Relaxed structures: In3Ga2P5

In In3Ga2P5, one P atom in 15 (site 1 of 3) was replaced by Ge, As or Se. All runs used one cell of 30 atoms, in which the atoms and the lattice relaxed.

In3Ga2P5 (C2), relaxed in PBEsol:
{"group": "C2", "cell": {"a": 12.696, "b": 5.704, "c": 8.984, "beta": 134.72}, "sites": [["Ga", "4c", 0.1989, 0.1988, 0.5951], ["In", "2a", 0, 0.2004, 0], ["In", "4c", 0.0955, 0.7, 0.7921], ["P", "2b", 0, 0.418, 0.5], ["P", "4c", 0.1156, 0.9499, 0.3186], ["P", "4c", 0.2058, 0.4671, 0.1149]]}

In3Ga2P5 (C2), relaxed in r2SCAN+D3(BJ)-ATM:
{"group": "C2", "cell": {"a": 12.696, "b": 5.707, "c": 8.985, "beta": 134.69}, "sites": [["Ga", "4c", 0.1989, 0.1987, 0.595], ["In", "2a", 0, 0.2004, 0], ["In", "4c", 0.0954, 0.7, 0.792], ["P", "2b", 0, 0.4176, 0.5], ["P", "4c", 0.1159, 0.9499, 0.319], ["P", "4c", 0.2059, 0.4674, 0.1153]]}

In3Ga2P5 (C2), relaxed in HSE06:
{"group": "C2", "cell": {"a": 12.756, "b": 5.728, "c": 9.026, "beta": 134.74}, "sites": [["Ga", "4c", 0.1989, 0.1988, 0.5953], ["In", "2a", 0, 0.2006, 0], ["In", "4c", 0.0957, 0.7, 0.7926], ["P", "2b", 0, 0.4194, 0.5], ["P", "4c", 0.1151, 0.9499, 0.318], ["P", "4c", 0.2057, 0.4663, 0.1146]]}

Ge substituting for P (site 1 of 3) in In3Ga2P5 (C2), 1 in 15, relaxed in r2SCAN:
30
Lattice="-6.4307 -0.0167 6.379 6.4692 -0.0102 6.4176 -0.0149 8.5895 -6.4164" pbc="T T T"
In 1.345 7.427 -2.554
Ga -2.587 7.441 -1.287
P 2.039 5.985 -0.556
In -0.017 4.554 -0.02
P -2.053 5.999 0.544
Ga -3.812 4.559 1.248
Ga 2.581 7.425 1.287
P 0.756 3.058 1.893
P -5.669 5.892 1.861
In 5.133 4.599 2.536
In -1.364 7.431 2.547
In -1.296 1.689 2.566
P 3.199 0.48 3.171
P -3.194 3.31 3.189
P 3.229 6.167 3.215
In -5.097 1.713 3.823
In 1.341 4.577 3.857
P -0.702 0.172 4.527
P 5.715 3.056 4.475
P -0.74 5.904 4.494
Ga 3.845 1.729 5.088
Ga -2.594 4.574 5.13
P -4.346 0.276 5.799
P 2.065 3.141 5.836
In 0.034 1.693 6.423
In 0.067 7.439 6.399
Ge 4.388 0.267 6.941
P -2.026 3.132 6.941
Ga -3.817 1.715 7.618
P 0.73 0.152 8.326

Ge substituting for P (site 1 of 3) in In3Ga2P5 (C2), 1 in 15, relaxed in PBEsol:
30
Lattice="-6.4056 -0.0165 6.3596 6.4399 -0.0094 6.3939 -0.0124 8.5506 -6.3942" pbc="T T T"
In 1.341 7.392 -2.544
Ga -2.572 7.407 -1.282
P 2.027 5.958 -0.553
In -0.017 4.533 -0.02
P -2.042 5.973 0.545
Ga -3.795 4.536 1.247
Ga 2.566 7.388 1.284
P 0.751 3.046 1.888
P -5.645 5.868 1.856
In 5.111 4.581 2.525
In -1.362 7.398 2.542
In -1.291 1.681 2.558
P 3.181 0.477 3.158
P -3.178 3.294 3.181
P 3.215 6.137 3.204
In -5.075 1.708 3.809
In 1.334 4.555 3.844
P -0.697 0.175 4.511
P 5.691 3.045 4.456
P -0.736 5.879 4.48
Ga 3.827 1.723 5.066
Ga -2.585 4.554 5.116
P -4.331 0.275 5.776
P 2.053 3.126 5.816
In 0.033 1.686 6.403
In 0.066 7.406 6.376
Ge 4.368 0.267 6.917
P -2.017 3.118 6.921
Ga -3.805 1.707 7.59
P 0.721 0.152 8.301

Ge substituting for P (site 1 of 3) in In3Ga2P5 (C2), 1 in 15, relaxed in r2SCAN+D3(BJ)-ATM:
30
Lattice="-6.4072 -0.0186 6.356 6.4444 -0.0106 6.3931 -0.0131 8.5611 -6.3943" pbc="T T T"
In 1.343 7.402 -2.545
Ga -2.576 7.415 -1.283
P 2.032 5.964 -0.554
In -0.016 4.539 -0.021
P -2.046 5.978 0.541
Ga -3.797 4.541 1.242
Ga 2.573 7.398 1.281
P 0.753 3.047 1.885
P -5.646 5.87 1.853
In 5.113 4.585 2.525
In -1.36 7.404 2.538
In -1.291 1.681 2.556
P 3.186 0.48 3.159
P -3.181 3.298 3.176
P 3.216 6.146 3.202
In -5.077 1.707 3.807
In 1.336 4.56 3.843
P -0.7 0.169 4.51
P 5.693 3.046 4.455
P -0.738 5.882 4.477
Ga 3.832 1.723 5.069
Ga -2.585 4.556 5.111
P -4.33 0.275 5.777
P 2.057 3.128 5.814
In 0.033 1.687 6.4
In 0.068 7.413 6.374
Ge 4.369 0.265 6.914
P -2.019 3.119 6.915
Ga -3.804 1.708 7.589
P 0.726 0.149 8.295

As substituting for P (site 1 of 3) in In3Ga2P5 (C2), 1 in 15, relaxed in r2SCAN:
30
Lattice="-6.4165 -0.0042 6.374 6.4434 -0.0018 6.4009 -0.0118 8.616 -6.3914" pbc="T T T"
In 1.334 7.463 -2.545
Ga -2.597 7.473 -1.271
P 2.036 6.019 -0.555
In -0.011 4.584 -0.006
P -2.049 6.03 0.55
Ga -3.811 4.596 1.254
Ga 2.566 7.434 1.283
P 0.752 3.065 1.892
P -5.67 5.915 1.882
In 5.101 4.604 2.541
In -1.341 7.461 2.547
In -1.312 1.751 2.584
P 3.21 0.477 3.186
P -3.211 3.352 3.197
P 3.22 6.207 3.211
In -5.083 1.722 3.828
In 1.343 4.592 3.841
P -0.723 0.18 4.505
P 5.701 3.07 4.485
P -0.734 5.915 4.483
Ga 3.824 1.77 5.086
Ga -2.596 4.602 5.127
P -4.35 0.287 5.815
P 2.054 3.166 5.834
In 0.019 1.713 6.396
In 0.06 7.427 6.369
P -2.03 3.155 6.936
As 4.394 0.285 6.95
Ga -3.81 1.733 7.631
P 0.745 0.176 8.296

As substituting for P (site 1 of 3) in In3Ga2P5 (C2), 1 in 15, relaxed in PBEsol:
30
Lattice="-6.3822 -0.0031 6.3503 6.407 -0.0019 6.3752 -0.0116 8.5828 -6.3661" pbc="T T T"
In 1.327 7.434 -2.535
Ga -2.58 7.443 -1.263
P 2.019 5.997 -0.556
In -0.012 4.567 -0.006
P -2.035 6.008 0.551
Ga -3.792 4.576 1.251
Ga 2.542 7.4 1.281
P 0.75 3.058 1.884
P -5.638 5.899 1.877
In 5.076 4.586 2.533
In -1.337 7.434 2.538
In -1.302 1.746 2.583
P 3.19 0.469 3.168
P -3.192 3.333 3.187
P 3.203 6.175 3.2
In -5.057 1.717 3.813
In 1.334 4.574 3.827
P -0.714 0.185 4.49
P 5.672 3.061 4.464
P -0.73 5.899 4.464
Ga 3.798 1.764 5.06
Ga -2.584 4.584 5.11
P -4.33 0.287 5.784
P 2.036 3.156 5.809
In 0.065 7.398 6.344
In 0.017 1.708 6.375
As 4.372 0.284 6.926
P -2.019 3.145 6.912
Ga -3.791 1.722 7.597
P 0.733 0.182 8.265

As substituting for P (site 1 of 3) in In3Ga2P5 (C2), 1 in 15, relaxed in r2SCAN+D3(BJ)-ATM:
30
Lattice="-6.3886 -0.003 6.3484 6.4182 -0.0034 6.378 -0.015 8.5833 -6.3676" pbc="T T T"
In 1.328 7.436 -2.535
Ga -2.587 7.446 -1.267
P 2.028 5.996 -0.551
In -0.012 4.567 -0.007
P -2.043 6.007 0.546
Ga -3.798 4.578 1.249
Ga 2.55 7.405 1.281
P 0.753 3.055 1.884
P -5.647 5.9 1.874
In 5.082 4.585 2.534
In -1.339 7.435 2.536
In -1.304 1.743 2.579
P 3.197 0.473 3.173
P -3.195 3.334 3.183
P 3.207 6.178 3.199
In -5.062 1.716 3.811
In 1.337 4.573 3.827
P -0.715 0.182 4.489
P 5.678 3.056 4.468
P -0.731 5.898 4.464
Ga 3.807 1.759 5.065
Ga -2.585 4.584 5.106
P -4.333 0.287 5.787
P 2.047 3.152 5.812
In 0.062 7.401 6.344
In 0.019 1.707 6.374
As 4.378 0.283 6.926
P -2.025 3.144 6.91
Ga -3.794 1.721 7.598
P 0.739 0.178 8.265

As substituting for P (site 1 of 3) in In3Ga2P5 (C2), 1 in 15, relaxed in HSE06:
30
Lattice="-6.4158 0.0018 6.3797 6.434 -0.0121 6.3978 -0.0184 8.6251 -6.3957" pbc="T T T"
In 1.323 7.471 -2.547
Ga -2.601 7.484 -1.27
P 2.024 6.022 -0.561
In -0.017 4.587 -0.007
P -2.05 6.035 0.551
Ga -3.82 4.604 1.259
Ga 2.543 7.437 1.285
P 0.75 3.072 1.891
P -5.676 5.938 1.886
In 5.095 4.6 2.539
In -1.352 7.471 2.544
In -1.31 1.753 2.593
P 3.205 0.461 3.18
P -3.21 3.342 3.196
P 3.21 6.193 3.207
In -5.088 1.728 3.832
In 1.33 4.593 3.843
P -0.718 0.187 4.506
P 5.694 3.066 4.477
P -0.74 5.93 4.477
Ga 3.813 1.763 5.079
Ga -2.603 4.607 5.127
P -4.358 0.29 5.806
P 2.04 3.163 5.828
In 0.01 1.713 6.401
In 0.051 7.432 6.369
P -2.037 3.158 6.941
As 4.391 0.277 6.952
Ga -3.817 1.729 7.632
P 0.73 0.182 8.298

Se substituting for P (site 1 of 3) in In3Ga2P5 (C2), 1 in 15, relaxed in r2SCAN:
30
Lattice="-6.4886 -0.0064 6.396 6.4838 -0.0105 6.3907 -0.0003 8.6281 -6.4047" pbc="T T T"
In 1.354 7.483 -2.553
Ga -2.625 7.484 -1.269
P 2.058 6.015 -0.573
In -0.02 4.611 -0.008
P -2.075 6.039 0.552
Ga -3.844 4.611 1.258
Ga 2.501 7.379 1.307
P 0.76 3.069 1.874
P -5.719 5.912 1.911
In 5.143 4.599 2.52
In -1.363 7.478 2.545
In -1.296 1.807 2.666
P 3.229 0.462 3.177
P -3.254 3.344 3.198
P 3.245 6.184 3.205
In -5.139 1.725 3.842
In 1.33 4.601 3.839
P -0.74 0.154 4.506
P 5.749 3.067 4.475
P -0.771 5.919 4.482
Ga 3.816 1.84 5.005
Ga -2.632 4.594 5.143
P -4.396 0.29 5.823
P 2.045 3.16 5.834
In -0.005 1.707 6.393
In 0.123 7.382 6.351
Se 4.408 0.269 6.945
P -2.068 3.138 6.945
Ga -3.86 1.731 7.648
P 0.724 0.172 8.298

Se substituting for P (site 1 of 3) in In3Ga2P5 (C2), 1 in 15, relaxed in PBEsol:
30
Lattice="-6.464 -0.0023 6.375 6.4558 -0.0129 6.3663 -0.003 8.587 -6.3809" pbc="T T T"
In 1.346 7.445 -2.545
Ga -2.619 7.45 -1.262
P 2.046 5.984 -0.575
In -0.022 4.592 -0.005
P -2.067 6.013 0.553
Ga -3.832 4.592 1.254
Ga 2.488 7.346 1.3
P 0.754 3.057 1.868
P -5.702 5.886 1.908
In 5.117 4.573 2.513
In -1.362 7.445 2.539
In -1.294 1.798 2.659
P 3.215 0.455 3.164
P -3.243 3.33 3.187
P 3.23 6.152 3.193
In -5.12 1.721 3.829
In 1.321 4.58 3.825
P -0.734 0.153 4.491
P 5.728 3.053 4.459
P -0.77 5.892 4.465
Ga 3.799 1.828 4.99
Ga -2.624 4.572 5.126
P -4.381 0.292 5.801
P 2.03 3.146 5.811
In 0.115 7.349 6.33
In -0.009 1.701 6.369
Se 4.391 0.266 6.92
P -2.06 3.124 6.923
Ga -3.849 1.725 7.622
P 0.716 0.175 8.268

Se substituting for P (site 1 of 3) in In3Ga2P5 (C2), 1 in 15, relaxed in r2SCAN+D3(BJ)-ATM:
30
Lattice="-6.4536 -0.0079 6.3683 6.4588 -0.0137 6.3731 -0.0064 8.6037 -6.3852" pbc="T T T"
In 1.347 7.459 -2.545
Ga -2.617 7.461 -1.268
P 2.048 5.997 -0.572
In -0.021 4.597 -0.009
P -2.066 6.022 0.546
Ga -3.825 4.596 1.249
Ga 2.493 7.354 1.301
P 0.758 3.06 1.866
P -5.692 5.893 1.898
In 5.119 4.581 2.515
In -1.356 7.454 2.533
In -1.288 1.799 2.655
P 3.216 0.463 3.167
P -3.236 3.333 3.182
P 3.232 6.165 3.195
In -5.111 1.717 3.823
In 1.326 4.584 3.825
P -0.733 0.152 4.489
P 5.726 3.055 4.462
P -0.765 5.9 4.463
Ga 3.802 1.831 4.991
Ga -2.617 4.576 5.12
P -4.373 0.289 5.798
P 2.039 3.15 5.814
In 0.125 7.356 6.328
In 0 1.698 6.37
Se 4.393 0.268 6.923
P -2.053 3.127 6.916
Ga -3.836 1.723 7.616
P 0.728 0.169 8.268

Se substituting for P (site 1 of 3) in In3Ga2P5 (C2), 1 in 15, relaxed in HSE06:
30
Lattice="-6.4607 0.0006 6.3973 6.4791 -0.0125 6.4156 -0.0179 8.6448 -6.4145" pbc="T T T"
In 1.338 7.493 -2.553
Ga -2.626 7.5 -1.274
P 2.042 6.028 -0.572
In -0.026 4.616 -0.009
P -2.066 6.057 0.556
Ga -3.835 4.618 1.259
Ga 2.495 7.392 1.316
P 0.756 3.087 1.88
P -5.708 5.935 1.909
In 5.131 4.602 2.538
In -1.36 7.496 2.55
In -1.285 1.806 2.668
P 3.224 0.46 3.187
P -3.237 3.345 3.203
P 3.238 6.191 3.221
In -5.123 1.727 3.84
In 1.325 4.609 3.851
P -0.722 0.168 4.518
P 5.746 3.08 4.491
P -0.759 5.947 4.49
Ga 3.813 1.84 5.022
Ga -2.617 4.605 5.149
P -4.382 0.297 5.821
P 2.042 3.174 5.846
In 0.007 1.709 6.409
In 0.124 7.397 6.373
Se 4.416 0.278 6.97
P -2.045 3.152 6.961
Ga -3.842 1.737 7.655
P 0.736 0.182 8.318
